Orthorhombic LuInOS from first principles

LuInOS was built from LaAuOS (Cmme) by replacing La by Lu, then replacing Au by In.

Method
The geometry is from r2SCAN (our DFT code, 500 eV cutoff) under symmetry constraints. Values from the hybrid HSE06 (our DFT code), PBEsol (our DFT code) and the machine-learned potential SevenNet-0 follow a separate relaxation.

Computing times, on virtual CPUs of a shared AMD EPYC server
Method | k-points | One run
r2SCAN (our DFT code) | 10×10×4 | 1.7 min on 1 CPU
PBEsol (our DFT code) | 10×10×4 | 74 s on 1 CPU
TASK (VASP) | 10×10×4 | not given
r2SCAN+D3(BJ) (our DFT code) | 10×10×4 | 1.9 min on 2 CPUs
HSE06 (our DFT code) | 10×10×4 | 2.1 min on 8 CPUs
SevenNet-0 | n/a | under 1 s on 1 CPU
One run is the wall time to compute the 8-atom cell from scratch, at fixed geometry with those k-points, plus any analysis of its bands, orbitals and charges, which differs between methods.

A machine-learned potential finds that this structure, once disturbed, distorts and gains at least 218 meV per atom. The formation energy's elemental references include the S8 molecule. HSE06 tends to make a metal's bands too wide and its moments too large, so a GGA is often nearer to measurement. The density of states is a broadened average over interpolated bands, and can be 20% or more from the value at the Fermi level itself.

Structure
The crystal is orthorhombic (Cmme). Its primitive cell in extended XYZ format, in Å:
8
Lattice="2.7419 -2.7385 0 2.7419 2.7385 0 0 0 10.2174" pbc="T T T"
O 4.113 0 5.109
O 1.371 0 5.109
S 2.742 1.369 7.733
S 2.742 -1.369 2.485
Lu 2.742 1.369 4.056
Lu 2.742 -1.369 6.162
In 1.371 -1.369 0
In 1.371 1.369 0

Properties
Formation energy (eV/atom): r2SCAN gives −2.004, HSE06 gives −1.858, PBEsol gives −1.817, SevenNet-0 gives −1.914
Volume per atom (Å³): r2SCAN gives 19.18, HSE06 gives 19.31, PBEsol gives 18.70, SevenNet-0 gives 18.43
Density of states at E_F (states/eV per atom): r2SCAN gives 0.23, HSE06 gives 0.16, PBEsol gives 0.29
Highest phonon at Γ (cm⁻¹): r2SCAN gives 532, HSE06 gives 532, PBEsol gives 523, SevenNet-0 gives 544

It has no band gap in r2SCAN, and the states at the Fermi level are mainly S p and In p. It has none in HSE06 either.

Stability
At 0 K, r2SCAN finds it unstable, with imaginary vibration at the zone centre (down to 123i cm⁻¹).